Relaxed structures: Ni6Cu5Al

Films of Ni6Cu5Al with (001) faces were cut to different thicknesses. Each has the bulk's composition, and bare surfaces. Indices refer to the conventional cell of the ordered crystal (Immm). On the tetragonal axes of the simpler crystal in which Al and Cu aren't told apart, (001) is of the type {110}. The in-plane lattice was held at the bulk's, and all atoms relaxed.

Ni6Cu5Al (Immm), relaxed in r2SCAN+rVV10:
{"group": "Immm", "cell": {"a": 3.568, "b": 6.857, "c": 10.665}, "sites": [["Al", "2c", 0, 0, 0.5], ["Cu", "2b", 0, 0.5, 0.5], ["Cu", "4i", 0, 0, 0.1653], ["Cu", "4j", 0, 0.5, 0.17], ["Ni", "4g", 0, 0.2523, 0], ["Ni", "8l", 0, 0.2487, 0.3332]]}

The (001) surface of Ni6Cu5Al (Immm), 5.3 Å film, relaxed in r2SCAN:
12
Lattice="3.5812 0 0 0 6.8797 0 0 0 16.6278" pbc="T T F"
Cu 1.791 0 6.492
Ni 0 1.698 6.627
Cu 1.791 3.44 6.56
Ni 0 5.182 6.627
Al 0 0 8.314
Ni 1.791 1.714 8.314
Cu 0 3.44 8.314
Ni 1.791 5.166 8.314
Ni 0 1.698 10.001
Ni 0 5.182 10.001
Cu 1.791 0 10.136
Cu 1.791 3.44 10.068

The (001) surface of Ni6Cu5Al (Immm), 5.3 Å film, relaxed in PBEsol:
12
Lattice="3.5708 0 0 0 6.8685 0 0 0 16.6278" pbc="T T F"
Cu 1.785 0 6.496
Ni 0 1.697 6.626
Cu 1.785 3.434 6.561
Ni 0 5.171 6.626
Al 0 0 8.314
Ni 1.785 1.717 8.314
Cu 0 3.434 8.314
Ni 1.785 5.151 8.314
Ni 0 1.697 10.002
Ni 0 5.171 10.002
Cu 1.785 0 10.132
Cu 1.785 3.434 10.067

The (001) surface of Ni6Cu5Al (Immm), 5.3 Å film, relaxed in r2SCAN+rVV10:
12
Lattice="3.5681 0 0 0 6.8572 0 0 0 16.6278" pbc="T T F"
Cu 1.784 0 6.492
Ni 0 1.695 6.626
Cu 1.784 3.429 6.559
Ni 0 5.162 6.626
Al 0 0 8.314
Ni 1.784 1.71 8.314
Cu 0 3.429 8.314
Ni 1.784 5.148 8.314
Ni 0 1.695 10.002
Ni 0 5.162 10.002
Cu 1.784 0 10.136
Cu 1.784 3.429 10.069

The (001) surface of Ni6Cu5Al (Immm), 10.7 Å film, relaxed in r2SCAN:
24
Lattice="3.5812 0 0 0 6.8797 0 0 0 21.9646" pbc="T T F"
Cu 1.791 0 6.487
Ni 0 1.703 6.617
Cu 1.791 3.44 6.566
Ni 0 5.177 6.617
Al 0 0 8.315
Ni 1.791 1.706 8.29
Cu 0 3.44 8.316
Ni 1.791 5.174 8.29
Cu 1.791 0 10.119
Ni 0 1.711 10.097
Cu 1.791 3.44 10.082
Ni 0 5.169 10.097
Cu 0 3.44 11.846
Cu 0 0 11.882
Ni 1.791 1.729 11.867
Ni 1.791 5.151 11.867
Cu 1.791 0 13.649
Al 1.791 3.44 13.649
Ni 0 1.734 13.675
Ni 0 5.146 13.675
Ni 1.791 1.737 15.348
Ni 1.791 5.143 15.348
Cu 0 0 15.399
Cu 0 3.44 15.478

The (001) surface of Ni6Cu5Al (Immm), 10.7 Å film, relaxed in PBEsol:
24
Lattice="3.5708 0 0 0 6.8685 0 0 0 21.9646" pbc="T T F"
Cu 1.785 0 6.497
Ni 0 1.703 6.626
Cu 1.785 3.434 6.574
Ni 0 5.166 6.626
Al 0 0 8.322
Ni 1.785 1.709 8.298
Cu 0 3.434 8.323
Ni 1.785 5.16 8.298
Cu 1.785 0 10.12
Ni 0 1.71 10.101
Cu 1.785 3.434 10.087
Ni 0 5.158 10.101
Cu 0 3.434 11.845
Cu 0 0 11.878
Ni 1.785 1.724 11.864
Ni 1.785 5.144 11.864
Cu 1.785 0 13.642
Al 1.785 3.434 13.643
Ni 0 1.726 13.667
Ni 0 5.143 13.667
Ni 1.785 1.731 15.339
Ni 1.785 5.137 15.339
Cu 0 0 15.391
Cu 0 3.434 15.468

The (001) surface of Ni6Cu5Al (Immm), 10.7 Å film, relaxed in r2SCAN+rVV10:
24
Lattice="3.5681 0 0 0 6.8572 0 0 0 21.9646" pbc="T T F"
Cu 1.784 0 6.495
Ni 0 1.7 6.624
Cu 1.784 3.429 6.574
Ni 0 5.157 6.624
Al 0 0 8.321
Ni 1.784 1.702 8.298
Cu 0 3.429 8.324
Ni 1.784 5.155 8.298
Cu 1.784 0 10.121
Ni 0 1.706 10.1
Cu 1.784 3.429 10.086
Ni 0 5.151 10.1
Cu 0 3.429 11.843
Cu 0 0 11.879
Ni 1.784 1.723 11.864
Ni 1.784 5.135 11.864
Cu 1.784 0 13.64
Al 1.784 3.429 13.643
Ni 0 1.727 13.666
Ni 0 5.131 13.666
Ni 1.784 1.728 15.341
Ni 1.784 5.129 15.341
Cu 0 0 15.39
Cu 0 3.429 15.47

The (001) surface of Ni6Cu5Al (Immm), 16.0 Å film, relaxed in r2SCAN:
36
Lattice="3.5812 0 0 0 6.8797 0 0 0 27.3015" pbc="T T F"
Cu 1.791 0 6.478
Ni 0 1.701 6.61
Cu 1.791 3.44 6.558
Ni 0 5.178 6.61
Al 0 0 8.309
Ni 1.791 1.706 8.283
Cu 0 3.44 8.307
Ni 1.791 5.174 8.283
Cu 1.791 0 10.115
Ni 0 1.709 10.085
Cu 1.791 3.44 10.075
Ni 0 5.17 10.085
Cu 0 3.44 11.832
Cu 0 0 11.881
Ni 1.791 1.729 11.862
Ni 1.791 5.151 11.862
Cu 1.791 0 13.651
Ni 0 1.738 13.651
Al 1.791 3.44 13.651
Ni 0 5.142 13.651
Cu 0 0 15.421
Ni 1.791 1.729 15.44
Ni 1.791 5.151 15.44
Cu 0 3.44 15.469
Cu 1.791 0 17.187
Ni 0 1.709 17.217
Cu 1.791 3.44 17.227
Ni 0 5.17 17.217
Al 0 0 18.993
Ni 1.791 1.706 19.018
Cu 0 3.44 18.995
Ni 1.791 5.174 19.018
Ni 0 1.701 20.691
Cu 1.791 3.44 20.744
Ni 0 5.178 20.691
Cu 1.791 0 20.823

The (001) surface of Ni6Cu5Al (Immm), 16.0 Å film, relaxed in PBEsol:
36
Lattice="3.5708 0 0 0 6.8685 0 0 0 27.3015" pbc="T T F"
Cu 1.785 0 6.497
Ni 0 1.701 6.627
Cu 1.785 3.434 6.574
Ni 0 5.167 6.627
Al 0 0 8.323
Ni 1.785 1.709 8.299
Cu 0 3.434 8.322
Ni 1.785 5.16 8.299
Cu 1.785 0 10.123
Ni 0 1.709 10.097
Cu 1.785 3.434 10.087
Ni 0 5.16 10.097
Cu 0 3.434 11.839
Cu 0 0 11.884
Ni 1.785 1.723 11.866
Ni 1.785 5.145 11.866
Cu 1.785 0 13.651
Ni 0 1.73 13.651
Al 1.785 3.434 13.651
Ni 0 5.138 13.651
Cu 0 0 15.418
Ni 1.785 1.723 15.435
Ni 1.785 5.145 15.435
Cu 0 3.434 15.463
Cu 1.785 0 17.178
Ni 0 1.709 17.205
Cu 1.785 3.434 17.215
Ni 0 5.16 17.205
Al 0 0 18.979
Ni 1.785 1.709 19.002
Cu 0 3.434 18.979
Ni 1.785 5.16 19.002
Ni 0 1.701 20.675
Cu 1.785 3.434 20.728
Ni 0 5.167 20.675
Cu 1.785 0 20.805

The (001) surface of Ni6Cu5Al (Immm), 16.0 Å film, relaxed in r2SCAN+rVV10:
36
Lattice="3.5681 0 0 0 6.8572 0 0 0 27.3015" pbc="T T F"
Cu 1.784 0 6.495
Ni 0 1.699 6.626
Cu 1.784 3.429 6.575
Ni 0 5.158 6.626
Al 0 0 8.324
Ni 1.784 1.702 8.301
Cu 0 3.429 8.324
Ni 1.784 5.155 8.301
Cu 1.784 0 10.126
Ni 0 1.705 10.097
Cu 1.784 3.429 10.087
Ni 0 5.153 10.097
Cu 0 3.429 11.839
Cu 0 0 11.886
Ni 1.784 1.722 11.867
Ni 1.784 5.135 11.867
Cu 1.784 0 13.651
Ni 0 1.73 13.651
Al 1.784 3.429 13.651
Ni 0 5.127 13.651
Cu 0 0 15.415
Ni 1.784 1.722 15.434
Ni 1.784 5.135 15.434
Cu 0 3.429 15.463
Cu 1.784 0 17.176
Ni 0 1.705 17.204
Cu 1.784 3.429 17.214
Ni 0 5.153 17.204
Al 0 0 18.978
Ni 1.784 1.702 19.001
Cu 0 3.429 18.977
Ni 1.784 5.155 19.001
Ni 0 1.699 20.675
Cu 1.784 3.429 20.727
Ni 0 5.158 20.675
Cu 1.784 0 20.806
